Crystal record: Lu4OsFe6Ge6 (Im-3m)

The starting structure is that of Lu4Os7Ge6 (Im-3m), with the Os on one of its sites replaced by Fe.

VASP relaxed the atoms and the lattice in PBE, with PBE PAW potentials (Fe_pv, Ge_d, Lu_3, Os), a 520 eV cutoff, Gaussian smearing of 0.1 eV and 5×5×5 k-points along the computed cell's own vectors. The spins are collinear and spin–orbit coupling is left out, so no moment has an orbital part. An atom's moment is the part within a sphere round it, so the atoms' moments needn't add up to the cell's. In a test, such moments on V to Ni lay typically 0.2 to 0.4 μB from measured ordered moments. In a test, a search of spin orders like the one below ended with antiparallel spins for three in four known antiferromagnets, and with parallel ones for seven in eight ferromagnets.

Computing times, on virtual CPUs of a shared server
Method | k-points | Work | Runs | Total CPU time
PBE (VASP) | 5×5×5 | 1 cell of 17 atoms, relaxed | 4 | 2.5 h
A total includes any relaxation, mostly from another method's geometry, and further runs for band edges, spin states, other properties or references, whose cells and meshes can differ.

The PBE formation energy is against the pure elements, each relaxed by the same method, and has no fitted corrections. In a test on known compounds, such values lay typically 0.05 eV per atom from measured enthalpies, and over 0.18 in one case of ten. It doesn't show whether the crystal is stable against other compounds.

The crystal is cubic (Im-3m). Its 17-atom cell in JSON:
{"lattice_angstrom": [[-4.0494, 4.0494, 4.0494], [4.0494, -4.0494, 4.0494], [4.0494, 4.0494, -4.0494]], "species": ["Fe", "Fe", "Fe", "Fe", "Fe", "Fe", "Ge", "Ge", "Ge", "Ge", "Ge", "Ge", "Lu", "Lu", "Lu", "Lu", "Os"], "fractional": [[0.75, 0.25, 0.5], [0.75, 0.5, 0.25], [0.5, 0.25, 0.75], [0.25, 0.5, 0.75], [0.25, 0.75, 0.5], [0.5, 0.75, 0.25], [0.6779, 0.6779, 0.0], [0.3221, 0.0, 0.3221], [0.0, 0.3221, 0.3221], [0.3221, 0.3221, 0.0], [0.6779, 0.0, 0.6779], [0.0, 0.6779, 0.6779], [0.0, 0.0, 0.5], [0.0, 0.5, 0.0], [0.5, 0.0, 0.0], [0.5, 0.5, 0.5], [0.0, 0.0, 0.0]]}

Spin moments in μB, in the same order of atoms:
PBE: 1.51 1.51 1.51 1.51 1.51 1.51 −0.05 −0.05 −0.05 −0.05 −0.05 −0.05 −0.14 −0.14 −0.14 −0.14 −0.28

Net spin moment of the 17-atom cell: PBE gives 7.80 μB
Formation energy: PBE gives −0.429 eV/atom
Volume: PBE gives 15.62 Å³ per atom

In PBE the state given has parallel spins, and no gap or one of under 0.1 eV. Its spins started with sizes of 3 μB on Fe. The crystal was first relaxed from a start with parallel spins, and two other patterns of signs were then tried at that geometry. The first state is the one given. The nearest other had antiparallel spins that cancel, and lay 110 meV per atom of Fe above it. An order that wasn't tried may lie lower. The relaxation kept the symmetry of the atoms and their starting spins. Any distortions of under 0.02 Å were then averaged out.